Trigonal TaNb3C2N2 from first principles

The starting structure is that of NbN (Fm-3m), with 1/4 of the Nb replaced by Ta and 1/2 of the N replaced by C in one ordered arrangement.

The geometry is from PBE (VASP, 520 eV cutoff) under symmetry constraints. Values from the machine-learned potential MACE-MPA-0 follow a separate relaxation.

Computing times, on virtual CPUs of a shared server
Method | k-points | One run
PBE (VASP) | 13×13×13 | 4.3 min on 2 CPUs
MACE-MPA-0 | n/a | under 1 s on 1 CPU
One run is the wall time to compute the 8-atom cell from scratch, at fixed geometry with those k-points, plus any analysis of its bands, orbitals and charges, which differs between methods.

A machine-learned potential finds that this structure, once disturbed, distorts and gains at least 20 meV per atom. The density of states is a broadened average over interpolated bands, and can be 20% or more from the value at the Fermi level itself. The formation energy's elemental references include diamond-cubic C. The k-mesh alone can make changes of about 3% in the density of states, so its trend here is hardly resolved.

The crystal is trigonal (R-3m). Its primitive cell in extended XYZ format, in Å:
8
Lattice="1.5746 -2.7272 0 -1.5746 -2.7272 0 1.5746 0.9091 -10.2694" pbc="T T T"
C 0 -3.636 -1.292
C 1.575 -0.909 -8.977
N 1.575 -2.727 -3.882
N 0 -1.818 -6.388
Nb 0 -1.818 -2.567
Nb 1.575 -0.909 -5.135
Nb 1.575 -2.727 -7.703
Ta 0 0 0

Property | PBE | MACE-MPA-0
Formation energy (eV/atom) | −0.824 | −0.755
Volume per atom (Å³) | 11.02 | 11.15
Bulk modulus (GPa) | n/a | 340
Density of states at E_F (states/eV per atom) | 0.41 | n/a

It has no band gap in PBE, and the states at the Fermi level are mainly Nb d.

At 0 K, MACE-MPA-0 finds it unstable, with imaginary vibration in a supercell of 32 atoms (down to 68i cm⁻¹).